Magnetic moments of MnTi3O4F6 (Fm-3m)

The starting structure is that of PbZr3O4F6 (Fm-3m), with Pb replaced by Mn, and Zr replaced by Ti.

VASP relaxed the atoms and the lattice in PBE+U, with PBE PAW potentials (O, F, Ti_pv, Mn_pv), a 520 eV cutoff, Gaussian smearing of 0.05 eV, U = 3.9 eV on Mn d and 4×4×4 k-points along the computed cell's own vectors. r2SCAN was run once at that geometry, with no U, from the same starting spins. The spins are collinear and spin–orbit coupling is left out, so no moment has an orbital part. An atom's moment is the part within a sphere round it, so the atoms' moments needn't add up to the cell's. In a test, such moments on V to Ni lay typically 0.2 to 0.4 μB from measured ordered moments. In a test, a search of spin orders like the one below ended with antiparallel spins for three in four known antiferromagnets, and with parallel ones for seven in eight ferromagnets.

Computing times, on virtual CPUs of a shared Intel Xeon server
Method | k-points | Work | Runs | Total CPU time
PBE+U (VASP) | 4×4×4 | 1 cell of 28 atoms, relaxed | 4 | 84 min
r2SCAN (VASP) | 4×4×4 | 1 cell of 28 atoms, fixed geometry | 1 | 62 min
A total includes any relaxation, mostly from another method's geometry, and further runs for band edges, spin states, other properties or references, whose cells and meshes can differ.

The PBE+U formation energy is against the pure elements, each relaxed by the same method but with no U on Mn. It includes the fitted corrections of Wang et al. (2021) that the Materials Project uses: −0.687 eV for each O, −0.462 eV for each F and −1.668 eV for each Mn. In a test on known compounds, such values lay typically 0.05 eV per atom from measured enthalpies, and over 0.18 in one case of ten. It doesn't show whether the crystal is stable against other compounds.

Property | Method and value
Net spin moment of the 28-atom cell | PBE+U gives 0.00 μB, r2SCAN gives 0.00 μB
Formation energy | PBE+U gives −3.274 eV/atom
Volume | PBE+U gives 9.80 Å³ per atom

In PBE+U the state given has antiparallel spins that cancel, and a gap at the computed k-points. Its spins started with sizes of 5 μB on Mn. The crystal was first relaxed from a start with parallel spins, and one other pattern of signs was then tried at that geometry. That lay 3 meV per atom of Mn below the first state, so it was relaxed in its turn and is the one given. The first had parallel spins, with a net moment of 10.00 μB for this cell. So small a difference leaves the true order open. The relaxation kept the symmetry of the atoms and their starting spins. Any distortions of under 0.02 Å were then averaged out.

The crystal is cubic (Fm-3m). Its 28-atom cell in fractional coordinates:
a, b, c = 7.295, 7.295, 7.295 Å; α, β, γ = 60°, 60°, 60°
O 0.8815 0.3554 0.8815
O 0.1185 0.1185 0.6446
O 0.6446 0.1185 0.1185
O 0.1185 0.1185 0.1185
O 0.3554 0.8815 0.8815
O 0.8815 0.8815 0.8815
O 0.8815 0.8815 0.3554
O 0.1185 0.6446 0.1185
F 0.1697 0.8303 0.5
F 0.5 0.8303 0.1697
F 0.1697 0.5 0.5
F 0.5 0.5 0.8303
F 0.5 0.5 0.1697
F 0.5 0.8303 0.5
F 0.1697 0.5 0.8303
F 0.8303 0.5 0.5
F 0.5 0.1697 0.5
F 0.8303 0.5 0.1697
F 0.5 0.1697 0.8303
F 0.8303 0.1697 0.5
Ti 0.2236 0.2236 0.7764
Ti 0.2236 0.7764 0.7764
Ti 0.7764 0.2236 0.2236
Ti 0.2236 0.7764 0.2236
Ti 0.7764 0.2236 0.7764
Ti 0.7764 0.7764 0.2236
Mn 0.75 0.75 0.75
Mn 0.25 0.25 0.25

Spin moments in μB, in the same order of atoms:
PBE+U: 0.00 0.00 0.00 0.00 0.00 0.00 0.00 0.00 0.00 0.00 0.00 0.00 0.00 0.00 0.00 0.00 0.00 0.00 0.00 0.00 0.00 0.00 0.00 0.00 0.00 0.00 4.70 −4.70
r2SCAN: 0.00 0.00 0.00 0.00 0.00 0.00 0.00 0.00 0.00 0.00 0.00 0.00 0.00 0.00 0.00 0.00 0.00 0.00 0.00 0.00 0.00 0.00 0.00 0.00 0.00 0.00 4.64 −4.64